Relaxed structures: WMo3Te8

Shear strain was applied to WMo3Te8 between [001] and [010]. The strain is the decrease of the right angle between them, in hundredths of a radian. Indices refer to the conventional cell of the ordered crystal (Imm2). On the hexagonal axes of the simpler crystal in which Mo and W aren't told apart, [001] is of the type <10-10> and [010] is of the type <0001>. Only the atoms relaxed in the strained cells.

WMo3Te8 (Imm2), +1.5% shear strain between [001] and [010], relaxed in rev-vdW-DF2 (VASP):
{"group": "Cm", "cell": {"a": 28.704, "b": 3.535, "c": 6.123, "beta": 101.46}, "sites": [["Mo", "2a", 0.25, 0.5, 0.0838], ["Mo", "2a", 0.25, 0, 0.5838], ["Mo", "2a", 0.5, 0, 0.1669], ["Te", "2a", 0.0646, 0.5, 0.8941], ["Te", "2a", 0.0647, 0, 0.393], ["Te", "2a", 0.1855, 0, 0.8565], ["Te", "2a", 0.1855, 0.5, 0.3566], ["Te", "2a", 0.3145, 0, 0.9776], ["Te", "2a", 0.3145, 0.5, 0.4776], ["Te", "2a", 0.4353, 0.5, 0.2717], ["Te", "2a", 0.4354, 0, 0.7729], ["W", "2a", 0.5, 0.5, 0.6654]]}

WMo3Te8 (Imm2), +3% shear strain between [001] and [010], relaxed in rev-vdW-DF2 (VASP):
{"group": "Cm", "cell": {"a": 28.617, "b": 3.535, "c": 6.124, "beta": 100.63}, "sites": [["Mo", "2a", 0.25, 0.5, 0.0858], ["Mo", "2a", 0.2501, 0, 0.5857], ["Mo", "2a", 0.5, 0, 0.165], ["Te", "2a", 0.0645, 0.5, 0.8879], ["Te", "2a", 0.0646, 0, 0.3869], ["Te", "2a", 0.1855, 0, 0.8626], ["Te", "2a", 0.1855, 0.5, 0.3627], ["Te", "2a", 0.3146, 0, 0.9755], ["Te", "2a", 0.3146, 0.5, 0.4755], ["Te", "2a", 0.4353, 0.5, 0.2738], ["Te", "2a", 0.4353, 0, 0.775], ["W", "2a", 0.4999, 0.5, 0.6634]]}

WMo3Te8 (Imm2), +4.5% shear strain between [001] and [010], relaxed in rev-vdW-DF2 (VASP):
{"group": "Cm", "cell": {"a": 28.53, "b": 3.535, "c": 6.124, "beta": 99.81}, "sites": [["Mo", "2a", 0.2502, 0.5, 0.0898], ["Mo", "2a", 0.2502, 0, 0.5898], ["Mo", "2a", 0.4998, 0, 0.161], ["Te", "2a", 0.0644, 0.5, 0.8797], ["Te", "2a", 0.0645, 0, 0.3786], ["Te", "2a", 0.1857, 0, 0.8709], ["Te", "2a", 0.1857, 0.5, 0.371], ["Te", "2a", 0.3147, 0, 0.9754], ["Te", "2a", 0.3148, 0.5, 0.4754], ["Te", "2a", 0.4351, 0.5, 0.274], ["Te", "2a", 0.4352, 0, 0.7751], ["W", "2a", 0.4998, 0.5, 0.6594]]}
